Relaxed structures: Y2Ni4AlSi3

Biaxial strain was applied to Y2Ni4AlSi3 in the (001) plane. Positive strain is tensile. Indices refer to the conventional cell of the ordered crystal (P-4m2). The atoms and the rest of the lattice relaxed, so that the only stress is the imposed one.

Y2Ni4AlSi3 (P-4m2), relaxed in BEEF-vdW (VASP):
{"group": "P-4m2", "cell": {"a": 3.974, "c": 9.687}, "sites": [["Al", "1c", 0.5, 0.5, 0.5], ["Ni", "1a", 0, 0, 0], ["Ni", "1b", 0.5, 0.5, 0], ["Ni", "2g", 0, 0.5, 0.636], ["Si", "1d", 0, 0, 0.5], ["Si", "2g", 0, 0.5, 0.8727], ["Y", "2g", 0, 0.5, 0.2458]]}

Y2Ni4AlSi3 (P-4m2), -1.6% biaxial strain in the (001) plane, relaxed in r2SCAN (VASP):
{"group": "P-4m2", "cell": {"a": 3.885, "c": 9.768}, "sites": [["Al", "1c", 0.5, 0.5, 0.5], ["Ni", "1a", 0, 0, 0], ["Ni", "1b", 0.5, 0.5, 0], ["Ni", "2g", 0, 0.5, 0.6377], ["Si", "1d", 0, 0, 0.5], ["Si", "2g", 0, 0.5, 0.8728], ["Y", "2g", 0, 0.5, 0.247]]}

Y2Ni4AlSi3 (P-4m2), -1.6% biaxial strain in the (001) plane, relaxed in PBEsol (VASP):
{"group": "P-4m2", "cell": {"a": 3.866, "c": 9.729}, "sites": [["Al", "1c", 0.5, 0.5, 0.5], ["Ni", "1a", 0, 0, 0], ["Ni", "1b", 0.5, 0.5, 0], ["Ni", "2g", 0, 0.5, 0.638], ["Si", "1d", 0, 0, 0.5], ["Si", "2g", 0, 0.5, 0.8721], ["Y", "2g", 0, 0.5, 0.2464]]}

Y2Ni4AlSi3 (P-4m2), -1.6% biaxial strain in the (001) plane, relaxed in BEEF-vdW (VASP):
{"group": "P-4m2", "cell": {"a": 3.91, "c": 9.863}, "sites": [["Al", "1c", 0.5, 0.5, 0.5], ["Ni", "1a", 0, 0, 0], ["Ni", "1b", 0.5, 0.5, 0], ["Ni", "2g", 0, 0.5, 0.6382], ["Si", "1d", 0, 0, 0.5], ["Si", "2g", 0, 0.5, 0.8717], ["Y", "2g", 0, 0.5, 0.2464]]}

Y2Ni4AlSi3 (P-4m2), -0.8% biaxial strain in the (001) plane, relaxed in r2SCAN (VASP):
{"group": "P-4m2", "cell": {"a": 3.917, "c": 9.68}, "sites": [["Al", "1c", 0.5, 0.5, 0.5], ["Ni", "1a", 0, 0, 0], ["Ni", "1b", 0.5, 0.5, 0], ["Ni", "2g", 0, 0.5, 0.6366], ["Si", "1d", 0, 0, 0.5], ["Si", "2g", 0, 0.5, 0.8732], ["Y", "2g", 0, 0.5, 0.2467]]}

Y2Ni4AlSi3 (P-4m2), -0.8% biaxial strain in the (001) plane, relaxed in PBEsol (VASP):
{"group": "P-4m2", "cell": {"a": 3.897, "c": 9.64}, "sites": [["Al", "1c", 0.5, 0.5, 0.5], ["Ni", "1a", 0, 0, 0], ["Ni", "1b", 0.5, 0.5, 0], ["Ni", "2g", 0, 0.5, 0.6369], ["Si", "1d", 0, 0, 0.5], ["Si", "2g", 0, 0.5, 0.8726], ["Y", "2g", 0, 0.5, 0.2461]]}

Y2Ni4AlSi3 (P-4m2), -0.8% biaxial strain in the (001) plane, relaxed in BEEF-vdW (VASP):
{"group": "P-4m2", "cell": {"a": 3.942, "c": 9.773}, "sites": [["Al", "1c", 0.5, 0.5, 0.5], ["Ni", "1a", 0, 0, 0], ["Ni", "1b", 0.5, 0.5, 0], ["Ni", "2g", 0, 0.5, 0.6371], ["Si", "1d", 0, 0, 0.5], ["Si", "2g", 0, 0.5, 0.8722], ["Y", "2g", 0, 0.5, 0.2461]]}

Y2Ni4AlSi3 (P-4m2), +0.8% biaxial strain in the (001) plane, relaxed in r2SCAN (VASP):
{"group": "P-4m2", "cell": {"a": 3.98, "c": 9.519}, "sites": [["Al", "1c", 0.5, 0.5, 0.5], ["Ni", "1a", 0, 0, 0], ["Ni", "1b", 0.5, 0.5, 0], ["Ni", "2g", 0, 0.5, 0.6344], ["Si", "1d", 0, 0, 0.5], ["Si", "2g", 0, 0.5, 0.874], ["Y", "2g", 0, 0.5, 0.2458]]}

Y2Ni4AlSi3 (P-4m2), +0.8% biaxial strain in the (001) plane, relaxed in PBEsol (VASP):
{"group": "P-4m2", "cell": {"a": 3.96, "c": 9.473}, "sites": [["Al", "1c", 0.5, 0.5, 0.5], ["Ni", "1a", 0, 0, 0], ["Ni", "1b", 0.5, 0.5, 0], ["Ni", "2g", 0, 0.5, 0.6345], ["Si", "1d", 0, 0, 0.5], ["Si", "2g", 0, 0.5, 0.8735], ["Y", "2g", 0, 0.5, 0.2453]]}

Y2Ni4AlSi3 (P-4m2), +0.8% biaxial strain in the (001) plane, relaxed in BEEF-vdW (VASP):
{"group": "P-4m2", "cell": {"a": 4.006, "c": 9.604}, "sites": [["Al", "1c", 0.5, 0.5, 0.5], ["Ni", "1a", 0, 0, 0], ["Ni", "1b", 0.5, 0.5, 0], ["Ni", "2g", 0, 0.5, 0.6349], ["Si", "1d", 0, 0, 0.5], ["Si", "2g", 0, 0.5, 0.8733], ["Y", "2g", 0, 0.5, 0.2454]]}

Y2Ni4AlSi3 (P-4m2), +1.6% biaxial strain in the (001) plane, relaxed in r2SCAN (VASP):
{"group": "P-4m2", "cell": {"a": 4.012, "c": 9.442}, "sites": [["Al", "1c", 0.5, 0.5, 0.5], ["Ni", "1a", 0, 0, 0], ["Ni", "1b", 0.5, 0.5, 0], ["Ni", "2g", 0, 0.5, 0.6332], ["Si", "1d", 0, 0, 0.5], ["Si", "2g", 0, 0.5, 0.8744], ["Y", "2g", 0, 0.5, 0.2453]]}

Y2Ni4AlSi3 (P-4m2), +1.6% biaxial strain in the (001) plane, relaxed in PBEsol (VASP):
{"group": "P-4m2", "cell": {"a": 3.992, "c": 9.394}, "sites": [["Al", "1c", 0.5, 0.5, 0.5], ["Ni", "1a", 0, 0, 0], ["Ni", "1b", 0.5, 0.5, 0], ["Ni", "2g", 0, 0.5, 0.6334], ["Si", "1d", 0, 0, 0.5], ["Si", "2g", 0, 0.5, 0.874], ["Y", "2g", 0, 0.5, 0.2447]]}

Y2Ni4AlSi3 (P-4m2), +1.6% biaxial strain in the (001) plane, relaxed in BEEF-vdW (VASP):
{"group": "P-4m2", "cell": {"a": 4.038, "c": 9.523}, "sites": [["Al", "1c", 0.5, 0.5, 0.5], ["Ni", "1a", 0, 0, 0], ["Ni", "1b", 0.5, 0.5, 0], ["Ni", "2g", 0, 0.5, 0.6338], ["Si", "1d", 0, 0, 0.5], ["Si", "2g", 0, 0.5, 0.8738], ["Y", "2g", 0, 0.5, 0.245]]}

Y2Ni4AlSi3 (P-4m2), +1.6% biaxial strain in the (001) plane, other dimensions held, relaxed in r2SCAN (VASP):
{"group": "P-4m2", "cell": {"a": 4.012, "c": 9.6}, "sites": [["Al", "1c", 0.5, 0.5, 0.5], ["Ni", "1a", 0, 0, 0], ["Ni", "1b", 0.5, 0.5, 0], ["Ni", "2g", 0, 0.5, 0.6343], ["Si", "1d", 0, 0, 0.5], ["Si", "2g", 0, 0.5, 0.8744], ["Y", "2g", 0, 0.5, 0.2456]]}

Y2Ni4AlSi3 (P-4m2), +1.6% biaxial strain in the (001) plane, other dimensions held, relaxed in PBEsol (VASP):
{"group": "P-4m2", "cell": {"a": 3.992, "c": 9.555}, "sites": [["Al", "1c", 0.5, 0.5, 0.5], ["Ni", "1a", 0, 0, 0], ["Ni", "1b", 0.5, 0.5, 0], ["Ni", "2g", 0, 0.5, 0.6346], ["Si", "1d", 0, 0, 0.5], ["Si", "2g", 0, 0.5, 0.8739], ["Y", "2g", 0, 0.5, 0.2449]]}

Y2Ni4AlSi3 (P-4m2), +1.6% biaxial strain in the (001) plane, other dimensions held, relaxed in BEEF-vdW (VASP):
{"group": "P-4m2", "cell": {"a": 4.038, "c": 9.687}, "sites": [["Al", "1c", 0.5, 0.5, 0.5], ["Ni", "1a", 0, 0, 0], ["Ni", "1b", 0.5, 0.5, 0], ["Ni", "2g", 0, 0.5, 0.6349], ["Si", "1d", 0, 0, 0.5], ["Si", "2g", 0, 0.5, 0.8736], ["Y", "2g", 0, 0.5, 0.2451]]}
